ZrTiH4 (C2/m)

The starting structure is that of TiH2 (I4/mmm), with half of the Ti replaced by Zr in one ordered arrangement.

VASP relaxed the cell in PBE, with PBE PAW potentials (H, Ti_sv, Zr_sv), a 520 eV cutoff, Gaussian smearing of 0.1 eV.

Computing times, on virtual CPUs of a shared server
Method | k-points | One run
PBE (VASP) | 12×12×7 | not given
TPSS (Quantum ESPRESSO) | 12×12×7 | 5.2 min on 2 CPUs
One run is the wall time to compute the 6-atom cell from scratch, at fixed geometry with those k-points, plus any analysis of its bands, orbitals and charges, which differs between methods.

The density of states is a broadened average over interpolated bands, and can be 20% or more from the value at the Fermi level itself.

Property | PBE
Formation energy (eV/atom) | −0.504
Volume per atom (Å³) | 8.25
Density of states at E_F (states/eV per atom) | 0.30

It has no band gap in PBE, and the states at the Fermi level are mainly Ti d and Zr d. Local-orbital PBEsol in the program SIESTA disagrees on the formation energy, giving −0.681 eV/atom.

The machine-learned potential MACE-MPA-0 relaxes the crystal into a higher symmetry, or very nearly so.

The crystal is monoclinic (C2/m). Its primitive cell in POSCAR format:
ZrTiH4
1.0
-1.4635 2.8818 -0.0016
-3.2322 0.0034 -0.0016
1.1646 -0.7156 5.3199
H Ti Zr
4 1 1
Direct
0.3806 0.3806 0.1416
0.1304 0.1304 0.3901
0.8696 0.8696 0.6099
0.6194 0.6194 0.8584
0.5 0.5 0.5
0 0 0